Relaxed structures: Nb2W2S5Se3

In Nb2W2S5Se3, a fraction x of the Se atoms was replaced by Te. Every composition used one cell of 12 atoms with 3 of these sites, and the atoms and the lattice relaxed.

Nb2W2S5Se3 (Pm), relaxed in PBE+D3(BJ) (VASP):
{"group": "Pm", "cell": {"a": 5.652, "b": 3.268, "c": 12.359, "beta": 90.55}, "sites": [["Nb", "1a", 0.3252, 0, 0.2508], ["Nb", "1b", 0.8264, 0.5, 0.2522], ["S", "1a", 0.3379, 0, 0.6212], ["S", "1a", 0.3421, 0, 0.8703], ["S", "1a", 0.6622, 0, 0.3772], ["S", "1b", 0.1572, 0.5, 0.1254], ["S", "1b", 0.8374, 0.5, 0.6238], ["Se", "1a", 0.6567, 0, 0.1094], ["Se", "1b", 0.1632, 0.5, 0.3938], ["Se", "1b", 0.8443, 0.5, 0.8837], ["W", "1a", 0.6704, 0, 0.7462], ["W", "1b", 0.1769, 0.5, 0.7458]]}

Nb2W2S5TeSe2 (Pm), relaxed in PBE+D3(BJ) (VASP):
{"group": "Pm", "cell": {"a": 5.683, "b": 3.231, "c": 12.833, "beta": 90.48}, "sites": [["Nb", "1a", 0.3251, 0, 0.2382], ["Nb", "1b", 0.8331, 0.5, 0.24], ["S", "1a", 0.3396, 0, 0.6331], ["S", "1a", 0.3418, 0, 0.8737], ["S", "1a", 0.6602, 0, 0.3596], ["S", "1b", 0.161, 0.5, 0.1172], ["S", "1b", 0.8372, 0.5, 0.6354], ["Se", "1a", 0.6553, 0, 0.1036], ["Se", "1b", 0.8445, 0.5, 0.8867], ["Te", "1b", 0.1565, 0.5, 0.405], ["W", "1a", 0.6699, 0, 0.7541], ["W", "1b", 0.176, 0.5, 0.7533]]}

Nb2W2S5Te2Se (Pm), relaxed in PBE+D3(BJ) (VASP):
{"group": "Pm", "cell": {"a": 5.721, "b": 3.266, "c": 12.996, "beta": 90.96}, "sites": [["Nb", "1a", 0.3173, 0, 0.2426], ["Nb", "1b", 0.8237, 0.5, 0.2439], ["S", "1a", 0.3438, 0, 0.6274], ["S", "1a", 0.3523, 0, 0.8645], ["S", "1a", 0.6551, 0, 0.3613], ["S", "1b", 0.1511, 0.5, 0.1246], ["S", "1b", 0.8439, 0.5, 0.6327], ["Se", "1a", 0.6439, 0, 0.1094], ["Te", "1b", 0.1514, 0.5, 0.4056], ["Te", "1b", 0.8559, 0.5, 0.8951], ["W", "1a", 0.674, 0, 0.7466], ["W", "1b", 0.1877, 0.5, 0.7463]]}

Nb2W2S5Te3 (Pm), relaxed in PBE+D3(BJ) (VASP):
{"group": "Pm", "cell": {"a": 5.751, "b": 3.287, "c": 13.309, "beta": 92.57}, "sites": [["Nb", "1a", 0.3099, 0, 0.2536], ["Nb", "1b", 0.8037, 0.5, 0.2555], ["S", "1a", 0.3502, 0, 0.6237], ["S", "1a", 0.3718, 0, 0.854], ["S", "1a", 0.6526, 0, 0.3694], ["S", "1b", 0.1267, 0.5, 0.1416], ["S", "1b", 0.8491, 0.5, 0.6295], ["Te", "1a", 0.6171, 0, 0.0994], ["Te", "1b", 0.1504, 0.5, 0.4075], ["Te", "1b", 0.8803, 0.5, 0.8857], ["W", "1a", 0.6873, 0, 0.7407], ["W", "1b", 0.2009, 0.5, 0.7393]]}
